Relaxed structures: AuIn2

A uniaxial stress strained AuIn2 along [111]. Positive strain is tensile. The atoms and the rest of the lattice relaxed, so that the only stress is the imposed one.

AuIn2 (Fm-3m), relaxed in PBEsol+SOC (our DFT code):
{"group": "Fm-3m", "cell": {"a": 6.521}, "sites": [["Au", "4a", 0, 0, 0], ["In", "8c", 0.25, 0.25, 0.25]]}

AuIn2 (Fm-3m), relaxed in MS1 (VASP):
{"group": "Fm-3m", "cell": {"a": 6.536}, "sites": [["Au", "4a", 0, 0, 0], ["In", "8c", 0.25, 0.25, 0.25]]}

AuIn2 (Fm-3m), -1.6% uniaxial strain along [111], relaxed in r2SCAN (our DFT code):
{"group": "R-3m", "cell": {"a": 4.676, "c": 11.206}, "sites": [["Au", "3a", 0, 0, 0], ["In", "6c", 0, 0, 0.2521]]}

AuIn2 (Fm-3m), -1.6% uniaxial strain along [111], relaxed in PBEsol (VASP):
{"group": "R-3m", "cell": {"a": 4.653, "c": 11.155}, "sites": [["Au", "3a", 0, 0, 0], ["In", "6c", 0, 0, 0.252]]}

AuIn2 (Fm-3m), -1.6% uniaxial strain along [111], relaxed in PBEsol+SOC (our DFT code):
{"group": "R-3m", "cell": {"a": 4.635, "c": 11.114}, "sites": [["Au", "3a", 0, 0, 0], ["In", "6c", 0, 0, 0.252]]}

AuIn2 (Fm-3m), -1.6% uniaxial strain along [111], relaxed in MS1 (VASP):
{"group": "R-3m", "cell": {"a": 4.65, "c": 11.14}, "sites": [["Au", "3a", 0, 0, 0], ["In", "6c", 0, 0, 0.2523]]}

AuIn2 (Fm-3m), -1.6% uniaxial strain along [111], relaxed in r2SCAN+SOC (our DFT code):
{"group": "R-3m", "cell": {"a": 4.66, "c": 11.167}, "sites": [["Au", "3a", 0, 0, 0], ["In", "6c", 0, 0, 0.2522]]}

AuIn2 (Fm-3m), -1.6% uniaxial strain along [111], relaxed in HSE06 (our DFT code):
{"group": "R-3m", "cell": {"a": 4.687, "c": 11.221}, "sites": [["Au", "3a", 0, 0, 0], ["In", "6c", 0, 0, 0.2519]]}

AuIn2 (Fm-3m), -1.6% uniaxial strain along [111], relaxed in HISS (our DFT code):
{"group": "R-3m", "cell": {"a": 4.647, "c": 11.154}, "sites": [["Au", "3a", 0, 0, 0], ["In", "6c", 0, 0, 0.2515]]}

AuIn2 (Fm-3m), -1.6% uniaxial strain along [111], relaxed in AM05 (SIESTA):
{"group": "R-3m", "cell": {"a": 4.676, "c": 11.213}, "sites": [["Au", "3a", 0, 0, 0], ["In", "6c", 0, 0, 0.2521]]}

AuIn2 (Fm-3m), -0.8% uniaxial strain along [111], relaxed in r2SCAN (our DFT code):
{"group": "R-3m", "cell": {"a": 4.664, "c": 11.297}, "sites": [["Au", "3a", 0, 0, 0], ["In", "6c", 0, 0, 0.2511]]}

AuIn2 (Fm-3m), -0.8% uniaxial strain along [111], relaxed in PBEsol (VASP):
{"group": "R-3m", "cell": {"a": 4.642, "c": 11.246}, "sites": [["Au", "3a", 0, 0, 0], ["In", "6c", 0, 0, 0.2511]]}

AuIn2 (Fm-3m), -0.8% uniaxial strain along [111], relaxed in PBEsol+SOC (our DFT code):
{"group": "R-3m", "cell": {"a": 4.624, "c": 11.205}, "sites": [["Au", "3a", 0, 0, 0], ["In", "6c", 0, 0, 0.251]]}

AuIn2 (Fm-3m), -0.8% uniaxial strain along [111], relaxed in MS1 (VASP):
{"group": "R-3m", "cell": {"a": 4.64, "c": 11.231}, "sites": [["Au", "3a", 0, 0, 0], ["In", "6c", 0, 0, 0.2516]]}

AuIn2 (Fm-3m), -0.8% uniaxial strain along [111], relaxed in r2SCAN+SOC (our DFT code):
{"group": "R-3m", "cell": {"a": 4.648, "c": 11.258}, "sites": [["Au", "3a", 0, 0, 0], ["In", "6c", 0, 0, 0.2512]]}

AuIn2 (Fm-3m), -0.8% uniaxial strain along [111], relaxed in HSE06 (our DFT code):
{"group": "R-3m", "cell": {"a": 4.67, "c": 11.312}, "sites": [["Au", "3a", 0, 0, 0], ["In", "6c", 0, 0, 0.2509]]}

AuIn2 (Fm-3m), -0.8% uniaxial strain along [111], relaxed in HISS (our DFT code):
{"group": "R-3m", "cell": {"a": 4.636, "c": 11.245}, "sites": [["Au", "3a", 0, 0, 0], ["In", "6c", 0, 0, 0.2507]]}

AuIn2 (Fm-3m), -0.8% uniaxial strain along [111], relaxed in AM05 (SIESTA):
{"group": "R-3m", "cell": {"a": 4.665, "c": 11.304}, "sites": [["Au", "3a", 0, 0, 0], ["In", "6c", 0, 0, 0.2511]]}

AuIn2 (Fm-3m), +0.8% uniaxial strain along [111], relaxed in r2SCAN (our DFT code):
{"group": "R-3m", "cell": {"a": 4.634, "c": 11.48}, "sites": [["Au", "3a", 0, 0, 0], ["In", "6c", 0, 0, 0.2489]]}

AuIn2 (Fm-3m), +0.8% uniaxial strain along [111], relaxed in PBEsol (VASP):
{"group": "R-3m", "cell": {"a": 4.614, "c": 11.427}, "sites": [["Au", "3a", 0, 0, 0], ["In", "6c", 0, 0, 0.249]]}

AuIn2 (Fm-3m), +0.8% uniaxial strain along [111], relaxed in PBEsol+SOC (our DFT code):
{"group": "R-3m", "cell": {"a": 4.597, "c": 11.385}, "sites": [["Au", "3a", 0, 0, 0], ["In", "6c", 0, 0, 0.249]]}

AuIn2 (Fm-3m), +0.8% uniaxial strain along [111], relaxed in MS1 (VASP):
{"group": "R-3m", "cell": {"a": 4.6, "c": 11.412}, "sites": [["Au", "3a", 0, 0, 0], ["In", "6c", 0, 0, 0.2482]]}

AuIn2 (Fm-3m), +0.8% uniaxial strain along [111], relaxed in r2SCAN+SOC (our DFT code):
{"group": "R-3m", "cell": {"a": 4.617, "c": 11.44}, "sites": [["Au", "3a", 0, 0, 0], ["In", "6c", 0, 0, 0.2488]]}

AuIn2 (Fm-3m), +0.8% uniaxial strain along [111], relaxed in HSE06 (our DFT code):
{"group": "R-3m", "cell": {"a": 4.642, "c": 11.495}, "sites": [["Au", "3a", 0, 0, 0], ["In", "6c", 0, 0, 0.2491]]}

AuIn2 (Fm-3m), +0.8% uniaxial strain along [111], relaxed in HISS (our DFT code):
{"group": "R-3m", "cell": {"a": 4.619, "c": 11.426}, "sites": [["Au", "3a", 0, 0, 0], ["In", "6c", 0, 0, 0.2493]]}

AuIn2 (Fm-3m), +0.8% uniaxial strain along [111], relaxed in AM05 (SIESTA):
{"group": "R-3m", "cell": {"a": 4.638, "c": 11.486}, "sites": [["Au", "3a", 0, 0, 0], ["In", "6c", 0, 0, 0.2489]]}

AuIn2 (Fm-3m), +1.6% uniaxial strain along [111], relaxed in r2SCAN (our DFT code):
{"group": "R-3m", "cell": {"a": 4.619, "c": 11.571}, "sites": [["Au", "3a", 0, 0, 0], ["In", "6c", 0, 0, 0.2478]]}

AuIn2 (Fm-3m), +1.6% uniaxial strain along [111], relaxed in PBEsol (VASP):
{"group": "R-3m", "cell": {"a": 4.6, "c": 11.518}, "sites": [["Au", "3a", 0, 0, 0], ["In", "6c", 0, 0, 0.248]]}

AuIn2 (Fm-3m), +1.6% uniaxial strain along [111], relaxed in PBEsol+SOC (our DFT code):
{"group": "R-3m", "cell": {"a": 4.584, "c": 11.476}, "sites": [["Au", "3a", 0, 0, 0], ["In", "6c", 0, 0, 0.248]]}

AuIn2 (Fm-3m), +1.6% uniaxial strain along [111], relaxed in MS1 (VASP):
{"group": "R-3m", "cell": {"a": 4.585, "c": 11.502}, "sites": [["Au", "3a", 0, 0, 0], ["In", "6c", 0, 0, 0.2474]]}

AuIn2 (Fm-3m), +1.6% uniaxial strain along [111], relaxed in r2SCAN+SOC (our DFT code):
{"group": "R-3m", "cell": {"a": 4.601, "c": 11.53}, "sites": [["Au", "3a", 0, 0, 0], ["In", "6c", 0, 0, 0.2477]]}

AuIn2 (Fm-3m), +1.6% uniaxial strain along [111], relaxed in HSE06 (our DFT code):
{"group": "R-3m", "cell": {"a": 4.626, "c": 11.586}, "sites": [["Au", "3a", 0, 0, 0], ["In", "6c", 0, 0, 0.2481]]}

AuIn2 (Fm-3m), +1.6% uniaxial strain along [111], relaxed in HISS (our DFT code):
{"group": "R-3m", "cell": {"a": 4.605, "c": 11.517}, "sites": [["Au", "3a", 0, 0, 0], ["In", "6c", 0, 0, 0.2483]]}

AuIn2 (Fm-3m), +1.6% uniaxial strain along [111], relaxed in AM05 (SIESTA):
{"group": "R-3m", "cell": {"a": 4.624, "c": 11.577}, "sites": [["Au", "3a", 0, 0, 0], ["In", "6c", 0, 0, 0.2479]]}

AuIn2 (Fm-3m), +1.6% uniaxial strain along [111], other dimensions held, relaxed in r2SCAN (our DFT code):
{"group": "R-3m", "cell": {"a": 4.649, "c": 11.571}, "sites": [["Au", "3a", 0, 0, 0], ["In", "6c", 0, 0, 0.2485]]}

AuIn2 (Fm-3m), +1.6% uniaxial strain along [111], other dimensions held, relaxed in PBEsol (VASP):
{"group": "R-3m", "cell": {"a": 4.628, "c": 11.518}, "sites": [["Au", "3a", 0, 0, 0], ["In", "6c", 0, 0, 0.2486]]}

AuIn2 (Fm-3m), +1.6% uniaxial strain along [111], other dimensions held, relaxed in PBEsol+SOC (our DFT code):
{"group": "R-3m", "cell": {"a": 4.611, "c": 11.476}, "sites": [["Au", "3a", 0, 0, 0], ["In", "6c", 0, 0, 0.2486]]}

AuIn2 (Fm-3m), +1.6% uniaxial strain along [111], other dimensions held, relaxed in MS1 (VASP):
{"group": "R-3m", "cell": {"a": 4.622, "c": 11.502}, "sites": [["Au", "3a", 0, 0, 0], ["In", "6c", 0, 0, 0.2485]]}

AuIn2 (Fm-3m), +1.6% uniaxial strain along [111], other dimensions held, relaxed in r2SCAN+SOC (our DFT code):
{"group": "R-3m", "cell": {"a": 4.633, "c": 11.53}, "sites": [["Au", "3a", 0, 0, 0], ["In", "6c", 0, 0, 0.2484]]}

AuIn2 (Fm-3m), +1.6% uniaxial strain along [111], other dimensions held, relaxed in HSE06 (our DFT code):
{"group": "R-3m", "cell": {"a": 4.655, "c": 11.586}, "sites": [["Au", "3a", 0, 0, 0], ["In", "6c", 0, 0, 0.2487]]}

AuIn2 (Fm-3m), +1.6% uniaxial strain along [111], other dimensions held, relaxed in HISS (our DFT code):
{"group": "R-3m", "cell": {"a": 4.628, "c": 11.517}, "sites": [["Au", "3a", 0, 0, 0], ["In", "6c", 0, 0, 0.2488]]}

AuIn2 (Fm-3m), +1.6% uniaxial strain along [111], other dimensions held, relaxed in AM05 (SIESTA):
{"group": "R-3m", "cell": {"a": 4.652, "c": 11.577}, "sites": [["Au", "3a", 0, 0, 0], ["In", "6c", 0, 0, 0.2486]]}
